Relaxed structures: Fe2Co2Pd3

Biaxial strain was applied to Fe2Co2Pd3 in the (0001) plane. Positive strain is tensile. The atoms and the rest of the lattice relaxed, so that the only stress is the imposed one.

Fe2Co2Pd3 (R3m), spin-polarized, unstable to distortion according to a learned potential, relaxed in r2SCAN:
{"group": "R3m", "cell": {"a": 2.74, "c": 42.891}, "sites": [["Co", "3a", 0, 0, 0.4333], ["Co", "3a", 0, 0, 0.5737], ["Fe", "3a", 0, 0, 0.1408], ["Fe", "3a", 0, 0, 0.2816], ["Pd", "3a", 0, 0, 0.7176], ["Pd", "3a", 0, 0, 0.8567], ["Pd", "3a", 0, 0, 0.9963]]}

Fe2Co2Pd3 (R3m), +0.8% biaxial strain in the (0001) plane, spin-polarized, relaxed in PBEsol:
{"group": "R3m", "cell": {"a": 2.69, "c": 43.093}, "sites": [["Co", "3a", 0, 0, 0.4328], ["Co", "3a", 0, 0, 0.5733], ["Fe", "3a", 0, 0, 0.1412], ["Fe", "3a", 0, 0, 0.2818], ["Pd", "3a", 0, 0, 0.7174], ["Pd", "3a", 0, 0, 0.8569], ["Pd", "3a", 0, 0, 0.9966]]}

Fe2Co2Pd3 (R3m), +0.8% biaxial strain in the (0001) plane, spin-polarized, relaxed in r2SCAN:
{"group": "R3m", "cell": {"a": 2.762, "c": 42.648}, "sites": [["Co", "3a", 0, 0, 0.4264], ["Co", "3a", 0, 0, 0.5666], ["Fe", "3a", 0, 0, 0.7184], ["Fe", "3a", 0, 0, 0.8592], ["Pd", "3a", 0, 0, 0.0037], ["Pd", "3a", 0, 0, 0.1433], ["Pd", "3a", 0, 0, 0.2823]]}

Fe2Co2Pd3 (R3m), +1.6% biaxial strain in the (0001) plane, spin-polarized, relaxed in PBEsol:
{"group": "R3m", "cell": {"a": 2.711, "c": 42.776}, "sites": [["Co", "3a", 0, 0, 0.433], ["Co", "3a", 0, 0, 0.5735], ["Fe", "3a", 0, 0, 0.141], ["Fe", "3a", 0, 0, 0.2817], ["Pd", "3a", 0, 0, 0.7175], ["Pd", "3a", 0, 0, 0.8568], ["Pd", "3a", 0, 0, 0.9966]]}

Fe2Co2Pd3 (R3m), +1.6% biaxial strain in the (0001) plane, spin-polarized, relaxed in r2SCAN:
{"group": "R3m", "cell": {"a": 2.784, "c": 42.408}, "sites": [["Co", "3a", 0, 0, 0.4334], ["Co", "3a", 0, 0, 0.5736], ["Fe", "3a", 0, 0, 0.1408], ["Fe", "3a", 0, 0, 0.2815], ["Pd", "3a", 0, 0, 0.7177], ["Pd", "3a", 0, 0, 0.8567], ["Pd", "3a", 0, 0, 0.9963]]}

Fe2Co2Pd3 (R3m), +2.4% biaxial strain in the (0001) plane, spin-polarized, relaxed in PBEsol:
{"group": "R3m", "cell": {"a": 2.732, "c": 42.473}, "sites": [["Co", "3a", 0, 0, 0.4332], ["Co", "3a", 0, 0, 0.5736], ["Fe", "3a", 0, 0, 0.1409], ["Fe", "3a", 0, 0, 0.2815], ["Pd", "3a", 0, 0, 0.7175], ["Pd", "3a", 0, 0, 0.8568], ["Pd", "3a", 0, 0, 0.9965]]}

Fe2Co2Pd3 (R3m), +2.4% biaxial strain in the (0001) plane, spin-polarized, relaxed in r2SCAN:
{"group": "R3m", "cell": {"a": 2.806, "c": 42.186}, "sites": [["Co", "3a", 0, 0, 0.4264], ["Co", "3a", 0, 0, 0.5667], ["Fe", "3a", 0, 0, 0.7185], ["Fe", "3a", 0, 0, 0.8592], ["Pd", "3a", 0, 0, 0.0038], ["Pd", "3a", 0, 0, 0.1433], ["Pd", "3a", 0, 0, 0.2823]]}

Fe2Co2Pd3 (R3m), +2.4% biaxial strain in the (0001) plane, other dimensions held, spin-polarized, relaxed in PBEsol:
{"group": "R3m", "cell": {"a": 2.732, "c": 43.42}, "sites": [["Co", "3a", 0, 0, 0.4331], ["Co", "3a", 0, 0, 0.5736], ["Fe", "3a", 0, 0, 0.1409], ["Fe", "3a", 0, 0, 0.2816], ["Pd", "3a", 0, 0, 0.7175], ["Pd", "3a", 0, 0, 0.8568], ["Pd", "3a", 0, 0, 0.9964]]}

Fe2Co2Pd3 (R3m), +2.4% biaxial strain in the (0001) plane, other dimensions held, spin-polarized, relaxed in r2SCAN:
{"group": "R3m", "cell": {"a": 2.806, "c": 42.893}, "sites": [["Co", "3a", 0, 0, 0.4263], ["Co", "3a", 0, 0, 0.5665], ["Fe", "3a", 0, 0, 0.7185], ["Fe", "3a", 0, 0, 0.8592], ["Pd", "3a", 0, 0, 0.0039], ["Pd", "3a", 0, 0, 0.1434], ["Pd", "3a", 0, 0, 0.2822]]}
